Relaxed structures: Ta3W3Mo2

A uniaxial stress strained Ta3W3Mo2 along [001]. Positive strain is tensile. Indices refer to the conventional cell of the ordered crystal (Immm). The atoms and the rest of the lattice relaxed, so that the only stress is the imposed one.

Ta3W3Mo2 (Immm), relaxed in PBEsol:
{"group": "Immm", "cell": {"a": 3.188, "b": 4.524, "c": 17.996}, "sites": [["Mo", "4i", 0, 0, 0.2481], ["Ta", "2a", 0, 0, 0], ["Ta", "4j", 0, 0.5, 0.1256], ["W", "2c", 0, 0, 0.5], ["W", "4j", 0, 0.5, 0.3716]]}

Ta3W3Mo2 (Immm), relaxed in HSE06:
{"group": "Immm", "cell": {"a": 3.196, "b": 4.554, "c": 18.037}, "sites": [["Mo", "4i", 0, 0, 0.2477], ["Ta", "2a", 0, 0, 0], ["Ta", "4j", 0, 0.5, 0.1254], ["W", "2c", 0, 0, 0.5], ["W", "4j", 0, 0.5, 0.3708]]}

Ta3W3Mo2 (Immm), relaxed in HISS:
{"group": "Immm", "cell": {"a": 3.187, "b": 4.57, "c": 17.95}, "sites": [["Mo", "4i", 0, 0, 0.2475], ["Ta", "2a", 0, 0, 0], ["Ta", "4j", 0, 0.5, 0.1253], ["W", "2c", 0, 0, 0.5], ["W", "4j", 0, 0.5, 0.3705]]}

Ta3W3Mo2 (Immm), -2.4% uniaxial strain along [001], relaxed in r2SCAN:
{"group": "Immm", "cell": {"a": 3.222, "b": 4.605, "c": 17.661}, "sites": [["Mo", "4i", 0, 0, 0.248], ["Ta", "2a", 0, 0, 0], ["Ta", "4j", 0, 0.5, 0.1255], ["W", "2c", 0, 0, 0.5], ["W", "4j", 0, 0.5, 0.3716]]}

Ta3W3Mo2 (Immm), -2.4% uniaxial strain along [001], relaxed in PBEsol:
{"group": "Immm", "cell": {"a": 3.207, "b": 4.571, "c": 17.564}, "sites": [["Mo", "4i", 0, 0, 0.2482], ["Ta", "2a", 0, 0, 0], ["Ta", "4j", 0, 0.5, 0.1257], ["W", "2c", 0, 0, 0.5], ["W", "4j", 0, 0.5, 0.3718]]}

Ta3W3Mo2 (Immm), -2.4% uniaxial strain along [001], relaxed in HSE06:
{"group": "Immm", "cell": {"a": 3.211, "b": 4.612, "c": 17.604}, "sites": [["Mo", "4i", 0, 0, 0.2478], ["Ta", "2a", 0, 0, 0], ["Ta", "4j", 0, 0.5, 0.1255], ["W", "2c", 0, 0, 0.5], ["W", "4j", 0, 0.5, 0.3709]]}

Ta3W3Mo2 (Immm), -2.4% uniaxial strain along [001], relaxed in HISS:
{"group": "Immm", "cell": {"a": 3.208, "b": 4.617, "c": 17.52}, "sites": [["Mo", "4i", 0, 0, 0.2476], ["Ta", "2a", 0, 0, 0], ["Ta", "4j", 0, 0.5, 0.1255], ["W", "2c", 0, 0, 0.5], ["W", "4j", 0, 0.5, 0.3705]]}

Ta3W3Mo2 (Immm), -1.2% uniaxial strain along [001], relaxed in r2SCAN:
{"group": "Immm", "cell": {"a": 3.214, "b": 4.577, "c": 17.878}, "sites": [["Mo", "4i", 0, 0, 0.2479], ["Ta", "2a", 0, 0, 0], ["Ta", "4j", 0, 0.5, 0.1254], ["W", "2c", 0, 0, 0.5], ["W", "4j", 0, 0.5, 0.3715]]}

Ta3W3Mo2 (Immm), -1.2% uniaxial strain along [001], relaxed in PBEsol:
{"group": "Immm", "cell": {"a": 3.197, "b": 4.547, "c": 17.78}, "sites": [["Mo", "4i", 0, 0, 0.2482], ["Ta", "2a", 0, 0, 0], ["Ta", "4j", 0, 0.5, 0.1256], ["W", "2c", 0, 0, 0.5], ["W", "4j", 0, 0.5, 0.3717]]}

Ta3W3Mo2 (Immm), -1.2% uniaxial strain along [001], relaxed in HSE06:
{"group": "Immm", "cell": {"a": 3.202, "b": 4.586, "c": 17.821}, "sites": [["Mo", "4i", 0, 0, 0.2477], ["Ta", "2a", 0, 0, 0], ["Ta", "4j", 0, 0.5, 0.1255], ["W", "2c", 0, 0, 0.5], ["W", "4j", 0, 0.5, 0.3708]]}

Ta3W3Mo2 (Immm), -1.2% uniaxial strain along [001], relaxed in HISS:
{"group": "Immm", "cell": {"a": 3.197, "b": 4.594, "c": 17.735}, "sites": [["Mo", "4i", 0, 0, 0.2476], ["Ta", "2a", 0, 0, 0], ["Ta", "4j", 0, 0.5, 0.1254], ["W", "2c", 0, 0, 0.5], ["W", "4j", 0, 0.5, 0.3705]]}

Ta3W3Mo2 (Immm), +1.2% uniaxial strain along [001], relaxed in r2SCAN:
{"group": "Immm", "cell": {"a": 3.198, "b": 4.529, "c": 18.312}, "sites": [["Mo", "4i", 0, 0, 0.2479], ["Ta", "2a", 0, 0, 0], ["Ta", "4j", 0, 0.5, 0.1253], ["W", "2c", 0, 0, 0.5], ["W", "4j", 0, 0.5, 0.3715]]}

Ta3W3Mo2 (Immm), +1.2% uniaxial strain along [001], relaxed in PBEsol:
{"group": "Immm", "cell": {"a": 3.18, "b": 4.502, "c": 18.212}, "sites": [["Mo", "4i", 0, 0, 0.2481], ["Ta", "2a", 0, 0, 0], ["Ta", "4j", 0, 0.5, 0.1255], ["W", "2c", 0, 0, 0.5], ["W", "4j", 0, 0.5, 0.3716]]}

Ta3W3Mo2 (Immm), +1.2% uniaxial strain along [001], relaxed in HSE06:
{"group": "Immm", "cell": {"a": 3.191, "b": 4.526, "c": 18.254}, "sites": [["Mo", "4i", 0, 0, 0.2477], ["Ta", "2a", 0, 0, 0], ["Ta", "4j", 0, 0.5, 0.1254], ["W", "2c", 0, 0, 0.5], ["W", "4j", 0, 0.5, 0.3708]]}

Ta3W3Mo2 (Immm), +1.2% uniaxial strain along [001], relaxed in HISS:
{"group": "Immm", "cell": {"a": 3.181, "b": 4.543, "c": 18.166}, "sites": [["Mo", "4i", 0, 0, 0.2475], ["Ta", "2a", 0, 0, 0], ["Ta", "4j", 0, 0.5, 0.1253], ["W", "2c", 0, 0, 0.5], ["W", "4j", 0, 0.5, 0.3705]]}

Ta3W3Mo2 (Immm), +2.4% uniaxial strain along [001], relaxed in r2SCAN:
{"group": "Immm", "cell": {"a": 3.191, "b": 4.506, "c": 18.529}, "sites": [["Mo", "4i", 0, 0, 0.2478], ["Ta", "2a", 0, 0, 0], ["Ta", "4j", 0, 0.5, 0.1253], ["W", "2c", 0, 0, 0.5], ["W", "4j", 0, 0.5, 0.3715]]}

Ta3W3Mo2 (Immm), +2.4% uniaxial strain along [001], relaxed in PBEsol:
{"group": "Immm", "cell": {"a": 3.173, "b": 4.48, "c": 18.428}, "sites": [["Mo", "4i", 0, 0, 0.2481], ["Ta", "2a", 0, 0, 0], ["Ta", "4j", 0, 0.5, 0.1255], ["W", "2c", 0, 0, 0.5], ["W", "4j", 0, 0.5, 0.3716]]}

Ta3W3Mo2 (Immm), +2.4% uniaxial strain along [001], relaxed in HSE06:
{"group": "Immm", "cell": {"a": 3.184, "b": 4.502, "c": 18.47}, "sites": [["Mo", "4i", 0, 0, 0.2476], ["Ta", "2a", 0, 0, 0], ["Ta", "4j", 0, 0.5, 0.1254], ["W", "2c", 0, 0, 0.5], ["W", "4j", 0, 0.5, 0.3708]]}

Ta3W3Mo2 (Immm), +2.4% uniaxial strain along [001], relaxed in HISS:
{"group": "Immm", "cell": {"a": 3.178, "b": 4.51, "c": 18.381}, "sites": [["Mo", "4i", 0, 0, 0.2475], ["Ta", "2a", 0, 0, 0], ["Ta", "4j", 0, 0.5, 0.1253], ["W", "2c", 0, 0, 0.5], ["W", "4j", 0, 0.5, 0.3705]]}

Ta3W3Mo2 (Immm), +2.4% uniaxial strain along [001], other dimensions held, relaxed in r2SCAN:
{"group": "Immm", "cell": {"a": 3.206, "b": 4.552, "c": 18.529}, "sites": [["Mo", "4i", 0, 0, 0.2477], ["Ta", "2a", 0, 0, 0], ["Ta", "4j", 0, 0.5, 0.1253], ["W", "2c", 0, 0, 0.5], ["W", "4j", 0, 0.5, 0.3714]]}

Ta3W3Mo2 (Immm), +2.4% uniaxial strain along [001], other dimensions held, relaxed in PBEsol:
{"group": "Immm", "cell": {"a": 3.188, "b": 4.524, "c": 18.428}, "sites": [["Mo", "4i", 0, 0, 0.248], ["Ta", "2a", 0, 0, 0], ["Ta", "4j", 0, 0.5, 0.1255], ["W", "2c", 0, 0, 0.5], ["W", "4j", 0, 0.5, 0.3715]]}

Ta3W3Mo2 (Immm), +2.4% uniaxial strain along [001], other dimensions held, relaxed in HSE06:
{"group": "Immm", "cell": {"a": 3.196, "b": 4.554, "c": 18.47}, "sites": [["Mo", "4i", 0, 0, 0.2475], ["Ta", "2a", 0, 0, 0], ["Ta", "4j", 0, 0.5, 0.1253], ["W", "2c", 0, 0, 0.5], ["W", "4j", 0, 0.5, 0.3707]]}

Ta3W3Mo2 (Immm), +2.4% uniaxial strain along [001], other dimensions held, relaxed in HISS:
{"group": "Immm", "cell": {"a": 3.187, "b": 4.57, "c": 18.381}, "sites": [["Mo", "4i", 0, 0, 0.2473], ["Ta", "2a", 0, 0, 0], ["Ta", "4j", 0, 0.5, 0.1252], ["W", "2c", 0, 0, 0.5], ["W", "4j", 0, 0.5, 0.3703]]}
